Relaxed structures: MgZn5O6

The amount of Al in MgZn5O6 was varied, by putting it in place of one Zn atom (site 3 of 3) in cells of 36 and 12 atoms. In each cell the atoms and the lattice relaxed.

Al substituting for Zn (site 3 of 3) in MgZn5O6 (P-3m1), 6.67% Al, relaxed in PBE (Quantum ESPRESSO):
{"group": "P-31m", "cell": {"a": 5.306, "c": 14.969}, "sites": [["Al", "1b", 0, 0, 0.5], ["Mg", "1a", 0, 0, 0], ["Mg", "2c", "1/3", "2/3", 0], ["O", "2e", 0, 0, 0.246], ["O", "4h", "1/3", "2/3", 0.2543], ["O", "6k", 0, 0.3031, 0.4238], ["O", "6k", 0, 0.3349, 0.92], ["Zn", "2d", "1/3", "2/3", 0.5], ["Zn", "6k", 0, 0.3287, 0.6689], ["Zn", "6k", 0, 0.3337, 0.1641]]}

Al substituting for Zn (site 3 of 3) in MgZn5O6 (P-3m1), 20% Al, relaxed in PBE (Quantum ESPRESSO) (doubtful):
12
Lattice="2.9888 0 0 -1.4944 2.5884 0 0 0 17.0363" pbc="T T T"
Mg 2.974 0.005 0.272
O 1.48 0.868 1.498
Zn -0.014 1.731 2.767
O 2.974 0.005 4.069
Zn 1.48 0.868 5.319
O -0.014 1.731 6.638
Al 2.974 0.005 7.957
O 1.48 0.868 8.631
Zn -0.014 1.731 12.209
O 2.974 0.005 13.559
Zn 1.48 0.868 14.815
O -0.014 1.731 16.125
